Relaxed structures: Zr2Ti2NbN5

Films of Zr2Ti2NbN5 with (100) faces were cut to different thicknesses. Each has the bulk's composition, and bare surfaces. Indices refer to the conventional cell of the ordered crystal (C2/m). The in-plane lattice was held at the bulk's, and all atoms relaxed.

Zr2Ti2NbN5 (C2/m), relaxed in PBEsol (Quantum ESPRESSO):
{"group": "C2/m", "cell": {"a": 10.283, "b": 3.102, "c": 7.627, "beta": 119.73}, "sites": [["N", "2b", 0, 0.5, 0], ["N", "4i", 0.0937, 0, 0.39], ["N", "4i", 0.1979, 0.5, 0.8117], ["Nb", "2d", 0, 0.5, 0.5], ["Ti", "4i", 0.102, 0, 0.8974], ["Zr", "4i", 0.2014, 0.5, 0.2946]]}

The (100) surface of Zr2Ti2NbN5 (C2/m), 4.5 Å film, relaxed in PBEsol (Quantum ESPRESSO):
10
Lattice="7.6269 0 0 0 3.1023 0 0 0 16.602" pbc="T T F"
Zr 3.802 0 6.675
N 0.121 0 6.756
Ti 1.087 1.551 7.324
N 5.061 1.551 7.439
N 2.555 0 8.301
Nb 6.368 0 8.301
N 0.048 1.551 9.163
Ti 4.022 1.551 9.278
N 4.988 0 9.846
Zr 1.308 0 9.927

The (100) surface of Zr2Ti2NbN5 (C2/m), 8.9 Å film, relaxed in PBEsol (Quantum ESPRESSO):
20
Lattice="7.6269 0 0 0 3.1023 0 0 0 21.0724" pbc="T T F"
Zr 3.818 0 6.671
N 0.116 0 6.76
Ti 1.042 1.551 7.372
N 5.066 1.551 7.392
Nb 6.318 0 8.241
N 2.588 0 8.279
N 0.014 1.551 9.144
Ti 3.842 1.551 9.279
Zr 1.361 0 10.076
N 5.018 0 10.062
N 2.646 1.551 11.011
Zr 6.303 1.551 10.997
Ti 3.822 0 11.793
N 0.023 0 11.928
Nb 1.346 1.551 12.832
N 5.076 1.551 12.794
N 2.598 0 13.681
Ti 6.622 0 13.7
N 7.548 1.551 14.312
Zr 3.846 1.551 14.401

The (100) surface of Zr2Ti2NbN5 (C2/m), 13.4 Å film, relaxed in PBEsol (Quantum ESPRESSO):
30
Lattice="7.6269 0 0 0 3.1023 0 0 0 25.5428" pbc="T T F"
Zr 3.828 0 6.669
N 0.139 0 6.768
Ti 1.055 1.551 7.381
N 5.087 1.551 7.368
Nb 6.304 0 8.246
N 2.596 0 8.289
N 0.03 1.551 9.132
Ti 3.862 1.551 9.242
Zr 1.371 0 10.09
N 5.014 0 10.087
N 2.667 1.551 11.014
Zr 6.334 1.551 10.977
Ti 3.796 0 11.839
N 7.612 0 11.926
Nb 1.296 1.551 12.771
N 5.109 1.551 12.771
N 2.606 0 13.617
Ti 6.423 0 13.704
N 7.552 1.551 14.529
Zr 3.885 1.551 14.565
Zr 1.221 0 15.452
N 5.205 0 15.456
Ti 6.356 1.551 16.301
N 2.562 1.551 16.411
Nb 3.915 0 17.297
N 7.622 0 17.254
Ti 1.537 1.551 18.162
N 5.132 1.551 18.174
N 2.453 0 18.775
Zr 6.391 0 18.874

The (100) surface of Zr2Ti2NbN5 (C2/m), 17.9 Å film, relaxed in PBEsol (Quantum ESPRESSO):
40
Lattice="7.6269 0 0 0 3.1023 0 0 0 30.0132" pbc="T T F"
Zr 3.827 0 6.673
N 0.135 0 6.777
Ti 1.058 1.551 7.384
N 5.085 1.551 7.375
N 2.599 0 8.295
Nb 6.301 0 8.25
N 0.031 1.551 9.136
Ti 3.863 1.551 9.248
Zr 1.381 0 10.091
N 5.021 0 10.088
N 2.668 1.551 11.029
Zr 6.342 1.551 10.984
Ti 3.815 0 11.836
N 7.621 0 11.917
Nb 1.278 1.551 12.787
N 5.118 1.551 12.778
N 2.623 0 13.593
Ti 6.446 0 13.688
Zr 3.891 1.551 14.584
N 7.548 1.551 14.556
Zr 1.255 0 15.429
N 5.226 0 15.457
Ti 6.327 1.551 16.325
N 2.524 1.551 16.42
N 0.029 0 17.235
Nb 3.868 0 17.226
N 5.152 1.551 18.096
Ti 1.332 1.551 18.177
N 2.479 0 18.984
Zr 6.432 0 19.029
N 0.125 1.551 19.925
Zr 3.766 1.551 19.922
Ti 1.284 0 20.765
N 5.116 0 20.877
N 2.547 1.551 21.718
Nb 6.472 1.551 21.763
N 0.061 0 22.638
Ti 4.089 0 22.629
N 5.011 1.551 23.236
Zr 1.319 1.551 23.34
